Crystal record: ScTaPtZn (P4mm)

The starting structure is that of CuZr (Pm-3m), with Zr replaced by equal parts of Sc and Ta and Cu replaced by equal parts of Pt and Zn in one ordered arrangement.

We optimised the atoms and lattice with plane-wave r2SCAN in VASP, keeping the symmetry. We then ran AM05+SOC (VASP) on the result. For comparison we relaxed it with PBEsol (GPAW).

Computing times, on virtual CPUs of a shared server
Method | k-points | One run
r2SCAN (VASP) | 12×12×6 | not given
r2SCAN (GPAW) | 12×12×6 | 5.7 min on 4 CPUs
PBEsol (GPAW) | 12×12×6 | 3.3 min on 2 CPUs
AM05+SOC (VASP) | 12×12×6 | not given
LAK (VASP) | 12×12×6 | not given
One run is the wall time to compute the 4-atom cell from scratch, at fixed geometry with those k-points, plus any analysis of its bands, orbitals and charges, which differs between methods.

A machine-learned potential finds that this structure, once disturbed, distorts and gains at least 30 meV per atom. The density of states is a broadened average over interpolated bands, and can be 20% or more from the value at the Fermi level itself. The Fermi velocity is from interpolated bands, which at times puts it 10 to 20% too low.

Method | Formation energy (eV/atom) | Volume per atom (Å³) | Density of states at E_F (states/eV per atom) | Mean Fermi velocity (10⁵ m/s)
r2SCAN | −0.483 | 17.11 | 0.64 | 4.1
PBEsol | −0.444 | 16.72 | 0.68 | 3.8
AM05+SOC | n/a | n/a | 0.72 | 3.6

It has no band gap in r2SCAN, and the states at the Fermi level are mainly Ta d, Sc d and Pt d. The machine-learned potential PET-OMAD-S has no result, as it relaxes the parent to another structure.

data_ScTaPtZn
_symmetry_space_group_name_H-M 'P4mm'
_symmetry_Int_Tables_number 99
_cell_length_a 3.273
_cell_length_b 3.273
_cell_length_c 6.387
_cell_angle_alpha 90
_cell_angle_beta 90
_cell_angle_gamma 90
loop_
_atom_site_label
_atom_site_fract_x
_atom_site_fract_y
_atom_site_fract_z
Sc1 0.5 0.5 0.7481
Zn1 0 0 0.0125
Ta1 0.5 0.5 0.2514
Pt1 0 0 0.4881